Tetragonal Mn3Fe3Sn2N2 from first principles

The starting structure is that of Mn3GaN (Pm-3m), with Ga replaced by Sn and half of the Mn replaced by Fe in one ordered arrangement.

Method
Structure relaxed by PBE in the program VASP. Relaxed separately: the machine-learned potential PET-OMat-S.

Computing times, on virtual CPUs of a shared server
Method | k-points | One run
PBE (VASP) | 8×8×4 | 1.7 min on 12 CPUs
TPSS (VASP) | 8×8×4 | 40 min on 8 CPUs
PET-OMat-S | n/a | under 1 s on 1 CPU
One run is the wall time to compute the 10-atom cell from scratch, at fixed geometry with those k-points, plus any analysis of its bands, orbitals and charges, which differs between methods.

The density of states is a broadened average over interpolated bands, and can be 20% or more from the value at the Fermi level itself. The formation energy's elemental references include antiferromagnetic fcc Mn. The spins were started parallel, and another order may lie lower. The k-mesh alone can make changes of about 3% in the density of states, so its trend here is hardly resolved.

Structure
data_Mn3Fe3Sn2N2
_symmetry_space_group_name_H-M 'P-4m2'
_symmetry_Int_Tables_number 115
_cell_length_a 3.909
_cell_length_b 3.909
_cell_length_c 7.844
_cell_angle_alpha 90
_cell_angle_beta 90
_cell_angle_gamma 90
loop_
_atom_site_label
_atom_site_fract_x
_atom_site_fract_y
_atom_site_fract_z
N1 0.5 0.5 0.2506
Mn1 0.5 0 0.2541
Mn2 0.5 0.5 0
Fe1 0 0.5 0.251
Fe2 0.5 0.5 0.5
Sn1 0 0 0
Sn2 0 0 0.5

Stability
At 0 K, PET-OMat-S finds no imaginary vibration in a supercell of 40 atoms.

Properties
Property | PBE | PET-OMat-S
Formation energy (eV/atom) | −0.084 | −0.137
Spin moment per atom (μB) | 1.10 | n/a
Volume per atom (Å³) | 11.99 | 12.14
Bulk modulus (GPa) | n/a | 94
Density of states at E_F (states/eV per atom) | 0.84 | n/a

It has no band gap in PBE, and the states at the Fermi level are mainly Mn d and Fe d. In GPAW, PBE gives a formation energy of −0.036 eV/atom.